Relaxed structures: TiNiSi4

A uniaxial stress strained TiNiSi4 along [11-20]. Positive strain is tensile. Indices refer to the conventional cell of the ordered crystal (R-3m). The atoms and the rest of the lattice relaxed, so that the only stress is the imposed one.

TiNiSi4 (R-3m), -1% uniaxial strain along [11-20], relaxed in PBEsol:
{"group": "C2/m", "cell": {"a": 6.339, "b": 3.605, "c": 7.851, "beta": 105.81}, "sites": [["Ni", "2a", 0, 0, 0], ["Si", "4i", 0.1018, 0, 0.3025], ["Si", "4i", 0.1224, 0.5, 0.8627], ["Ti", "2d", 0, 0.5, 0.5]]}

TiNiSi4 (R-3m), -0.5% uniaxial strain along [11-20], relaxed in PBEsol:
{"group": "C2/m", "cell": {"a": 6.323, "b": 3.624, "c": 7.843, "beta": 105.69}, "sites": [["Ni", "2a", 0, 0, 0], ["Si", "4i", 0.1013, 0, 0.3025], ["Si", "4i", 0.1216, 0.5, 0.8627], ["Ti", "2d", 0, 0.5, 0.5]]}

TiNiSi4 (R-3m), +0.5% uniaxial strain along [11-20], relaxed in PBEsol:
{"group": "C2/m", "cell": {"a": 6.293, "b": 3.66, "c": 7.822, "beta": 105.46}, "sites": [["Ni", "2a", 0, 0, 0], ["Si", "4i", 0.1004, 0, 0.3026], ["Si", "4i", 0.1203, 0.5, 0.863], ["Ti", "2d", 0, 0.5, 0.5]]}

TiNiSi4 (R-3m), +1% uniaxial strain along [11-20], relaxed in PBEsol:
{"group": "C2/m", "cell": {"a": 6.278, "b": 3.678, "c": 7.812, "beta": 105.34}, "sites": [["Ni", "2a", 0, 0, 0], ["Si", "4i", 0.0999, 0, 0.3027], ["Si", "4i", 0.1196, 0.5, 0.8631], ["Ti", "2d", 0, 0.5, 0.5]]}

TiNiSi4 (R-3m), +1% uniaxial strain along [11-20], other dimensions held, relaxed in PBEsol:
{"group": "C2/m", "cell": {"a": 6.308, "b": 3.678, "c": 7.832, "beta": 105.57}, "sites": [["Ni", "2a", 0, 0, 0], ["Si", "4i", 0.1002, 0, 0.3025], ["Si", "4i", 0.1201, 0.5, 0.863], ["Ti", "2d", 0, 0.5, 0.5]]}
